Relaxed structures: Zr2Br3Cl3

One point defect at a time was put into Zr2Br3Cl3: Zr-on-Br antisite; Zr vacancy. The perfect cell has 24 atoms. Its lattice was held, and the atoms relaxed.

Zr2Br3Cl3 (P-62m), relaxed in r2SCAN+D3(BJ) (our DFT code):
{"group": "P-62m", "cell": {"a": 6.613, "c": 6.172}, "sites": [["Br", "3g", 0, 0.6723, 0.5], ["Cl", "3f", 0, 0.3132, 0], ["Zr", "2e", 0, 0, 0.236]]}

Zr2Br3Cl3 (P-62m), relaxed in rVV10 (our DFT code):
{"group": "P-62m", "cell": {"a": 6.562, "c": 6.213}, "sites": [["Br", "3f", 0, 0.6622, 0], ["Cl", "3g", 0, 0.3165, 0.5], ["Zr", "2e", 0, 0, 0.2546]]}

Zr2Br3Cl3 (P-62m), relaxed in r2SCAN+D3(BJ)+SOC (our DFT code):
{"group": "P-62m", "cell": {"a": 6.612, "c": 6.173}, "sites": [["Br", "3g", 0, 0.3278, 0.5], ["Cl", "3f", 0, 0.6867, 0], ["Zr", "2e", 0, 0, 0.2361]]}

Zr2Br3Cl3 (started in P-62m), relaxed in LDA (SIESTA):
{"group": "P31m", "cell": {"a": 6.376, "c": 5.991}, "sites": [["Br", "3c", 0, 0.3418, 0], ["Cl", "3c", 0, 0.6802, 0.5], ["Zr", "1a", 0, 0, 0.2535], ["Zr", "1a", 0, 0, 0.7463]]}

A neutral Zr-on-Br antisite in Zr2Br3Cl3 (P-62m), 24-atom cell, relaxed in r2SCAN+D3(BJ) (our DFT code):
24
Lattice="6.6131 0 -6.1723 -3.3065 -5.7271 -6.1723 -3.3065 5.7271 -6.1723" pbc="T T T"
Zr -0.033 0 -17
Cl 1.057 -1.808 -15.566
Cl 1.057 1.808 -15.566
Cl -1.966 0 -15.397
Zr 0.248 0 -13.985
Br -4.54 0 -12.516
Br 2.11 -3.825 -12.369
Br 2.11 3.825 -12.369
Br -0.868 -1.793 -12.326
Br -0.868 1.793 -12.326
Zr 0.599 0 -10.979
Cl 4.294 0 -9.486
Cl -2.471 -3.912 -9.25
Cl -2.471 3.912 -9.25
Cl 0.79 -1.77 -9.198
Cl 0.79 1.77 -9.198
Cl -2.625 0 -8.635
Zr -0.306 0 -7.586
Br 2.058 0 -6.229
Br -1.193 -2.117 -6.096
Zr -2.92 0 -6.06
Br -1.193 2.117 -6.096
Zr -0.111 0 -4.674
Zr -0.162 0 -1.649

A neutral Zr-on-Br antisite in Zr2Br3Cl3 (P-62m), 24-atom cell, relaxed in rVV10 (our DFT code):
24
Lattice="6.5622 0 -6.2133 -3.2811 -5.683 -6.2133 -3.2811 5.683 -6.2133" pbc="T T T"
Zr -0.047 0 -17.083
Cl 1.038 -1.843 -15.663
Cl 1.038 1.843 -15.663
Cl -2.005 0 -15.495
Zr 0.258 0 -14.064
Br -4.473 0 -12.589
Br 2.069 -3.767 -12.463
Br 2.069 3.767 -12.463
Br -0.911 -1.795 -12.381
Br -0.911 1.795 -12.381
Zr 0.635 0 -11.041
Cl 4.237 0 -9.585
Cl -2.403 -3.845 -9.316
Cl -2.403 3.845 -9.316
Cl 0.82 -1.8 -9.248
Cl 0.82 1.8 -9.248
Cl -2.646 0 -8.705
Zr -0.299 0 -7.666
Br 2.097 0 -6.291
Br -1.173 -2.138 -6.138
Zr -2.967 0 -6.109
Br -1.173 2.138 -6.138
Zr -0.075 0 -4.702
Zr -0.159 0 -1.679

A neutral Zr-on-Br antisite in Zr2Br3Cl3 (P-62m), 24-atom cell, relaxed in r2SCAN+D3(BJ)+SOC (our DFT code):
24
Lattice="6.612 0 -6.1729 -3.306 -5.7262 -6.1729 -3.306 5.7262 -6.1729" pbc="T T T"
Zr -0.035 0 -17.008
Cl 1.052 -1.802 -15.558
Cl 1.052 1.802 -15.558
Cl -1.972 0 -15.406
Zr 0.228 0 -13.975
Br -4.53 0 -12.509
Br 2.115 -3.819 -12.372
Br 2.115 3.819 -12.372
Br -0.88 -1.8 -12.326
Br -0.88 1.8 -12.326
Zr 0.564 0 -10.964
Cl 4.303 0 -9.483
Cl -2.464 -3.914 -9.253
Cl -2.464 3.914 -9.253
Cl 0.792 -1.781 -9.204
Cl 0.792 1.781 -9.204
Cl -2.622 0 -8.639
Zr -0.297 0 -7.596
Br 2.068 0 -6.235
Br -1.189 -2.113 -6.099
Zr -2.913 0 -6.064
Br -1.189 2.113 -6.099
Zr -0.104 0 -4.685
Zr -0.151 0 -1.642

A neutral Zr-on-Br antisite in Zr2Br3Cl3 (P-62m), 24-atom cell, relaxed in LDA (SIESTA):
24
Lattice="6.3757 0 -5.9907 -3.1878 -5.5215 -5.9907 -3.1878 5.5215 -5.9907" pbc="T T T"
Zr -0.045 0 -16.466
Cl 1.013 -1.815 -15.093
Cl 1.013 1.815 -15.093
Cl -1.955 0 -14.901
Zr 0.252 0 -13.542
Br -4.343 0 -12.151
Br 2.006 -3.625 -12.001
Br 2.006 3.625 -12.001
Br -0.895 -1.752 -11.902
Br -0.895 1.752 -11.902
Zr 0.623 0 -10.6
Cl 4.092 0 -9.265
Cl -2.342 -3.714 -8.987
Cl -2.342 3.714 -8.987
Cl 0.833 -1.808 -8.905
Cl 0.833 1.808 -8.905
Cl -2.595 0 -8.436
Zr -0.28 0 -7.451
Br 2.053 0 -6.086
Br -1.138 -2.082 -5.944
Zr -2.879 0 -5.908
Br -1.138 2.082 -5.944
Zr -0.068 0 -4.542
Zr -0.182 0 -1.62

A neutral Zr vacancy in Zr2Br3Cl3 (P-62m), 24-atom cell, relaxed in r2SCAN+D3(BJ) (our DFT code):
{"group": "R3m", "cell": {"a": 11.454, "c": 18.517}, "sites": [["Br", "9b", 0.1047, 0.2094, 0.3323], ["Br", "9b", 0.1104, 0.2208, 0.6667], ["Br", "9b", 0.111, 0.222, 0.998], ["Cl", "9b", 0.1947, 0.0974, 0.8341], ["Cl", "9b", 0.2059, 0.103, 0.5004], ["Cl", "9b", 0.2106, 0.1053, 0.1694], ["Zr", "3a", 0, 0, 0.2259], ["Zr", "3a", 0, 0, 0.4207], ["Zr", "3a", 0, 0, 0.5828], ["Zr", "3a", 0, 0, 0.7478], ["Zr", "3a", 0, 0, 0.9358]]}

A neutral Zr vacancy in Zr2Br3Cl3 (P-62m), 24-atom cell, relaxed in rVV10 (our DFT code):
{"group": "R3m", "cell": {"a": 11.366, "c": 18.64}, "sites": [["Br", "9b", 0.107, 0.2139, 0.3312], ["Br", "9b", 0.1078, 0.5539, 0.6665], ["Br", "9b", 0.1085, 0.5543, 0.3337], ["Cl", "9b", 0.199, 0.0995, 0.835], ["Cl", "9b", 0.2094, 0.1047, 0.5001], ["Cl", "9b", 0.2144, 0.1072, 0.1679], ["Zr", "3a", 0, 0, 0.2245], ["Zr", "3a", 0, 0, 0.4195], ["Zr", "3a", 0, 0, 0.5828], ["Zr", "3a", 0, 0, 0.7489], ["Zr", "3a", 0, 0, 0.9368]]}

A neutral Zr vacancy in Zr2Br3Cl3 (P-62m), 24-atom cell, relaxed in r2SCAN+D3(BJ)+SOC (our DFT code):
{"group": "R3m", "cell": {"a": 11.452, "c": 18.519}, "sites": [["Br", "9b", 0.1048, 0.2095, 0.3323], ["Br", "9b", 0.1104, 0.2209, 0.6667], ["Br", "9b", 0.111, 0.222, 0.998], ["Cl", "9b", 0.1948, 0.0974, 0.8341], ["Cl", "9b", 0.2059, 0.103, 0.5004], ["Cl", "9b", 0.2107, 0.1053, 0.1694], ["Zr", "3a", 0, 0, 0.226], ["Zr", "3a", 0, 0, 0.4207], ["Zr", "3a", 0, 0, 0.5828], ["Zr", "3a", 0, 0, 0.7478], ["Zr", "3a", 0, 0, 0.9358]]}

A neutral Zr vacancy in Zr2Br3Cl3 (P-62m), 24-atom cell, relaxed in LDA (SIESTA):
{"group": "R3m", "cell": {"a": 11.043, "c": 17.972}, "sites": [["Br", "9b", 0.105, 0.5525, 0.6685], ["Br", "9b", 0.1067, 0.5534, 0.3341], ["Br", "9b", 0.1081, 0.2161, 0.3294], ["Cl", "9b", 0.2015, 0.1007, 0.8368], ["Cl", "9b", 0.2114, 0.1057, 0.4995], ["Cl", "9b", 0.218, 0.109, 0.166], ["Zr", "3a", 0, 0, 0.2232], ["Zr", "3a", 0, 0, 0.4182], ["Zr", "3a", 0, 0, 0.5827], ["Zr", "3a", 0, 0, 0.7502], ["Zr", "3a", 0, 0, 0.9382]]}
